Tetragonal TiNbRuCo from first principles

TiNbRuCo was modelled from TiTaRuCo (P4mm; itself made from TiRu by substitution) by replacing Ta by Nb.

How was it computed?
We optimised the atoms and lattice with plane-wave PBE in VASP, keeping the symmetry. We then ran r2SCAN (GPAW) on the result. For comparison we relaxed it with the machine-learned potential PET-OMat-S.

Computing times, on virtual CPUs of a shared server
Method | k-points | One run
PBE (VASP) | 13×13×7 | not given
r2SCAN (GPAW) | 13×13×7 | 7.9 min on 4 CPUs
PET-OMat-S | n/a | under 1 s on 1 CPU
One run is the wall time to compute the 4-atom cell from scratch, at fixed geometry with those k-points, plus any analysis of its bands, orbitals and charges, which differs between methods.

The plasma energy is the unscreened one, from the bands' slopes on the Fermi surface, which was sampled on a fine grid of its own, and not on the k-mesh. It is not the plasmon's energy, which is shifted by transitions between bands. Among metals that have been measured, Drude fits to optical data mostly come within 10% of such values for simple and noble metals. They are up to about 40% lower for transition metals and their compounds, and lower still for strongly correlated ones. The mean over directions is a root mean square. Bulk TiNbRuCo was computed with parallel spins. At its relaxed geometry under PBE, the lower of two antiparallel starts ends within 15 meV per magnetic atom, so the true order is left open.

Where are the atoms?
The crystal is tetragonal (P4mm). Its primitive cell in POSCAR format:
TiNbRuCo
1.0
3.0661 0 0
0 3.0661 0
0 0 6.2227
Ti Co Ru Nb
1 1 1 1
Direct
0 0 0.0074
0.5 0.5 0.2374
0.5 0.5 0.7608
0 0 0.4944

What does the calculation predict?
Property | PBE | PET-OMat-S | r2SCAN
Formation energy (eV/atom) | −0.356 | −0.340 | n/a
Spin moment per atom (μB) | 0.39 | n/a | 0.45
Volume per atom (Å³) | 14.62 | 14.69 | n/a
Drude plasma energy (mean over directions), in eV | 4.24 | n/a | n/a

It has no band gap in PBE.

What is known of its stability?
At 0 K, PET-OMat-S finds no imaginary vibration in a supercell of 16 atoms.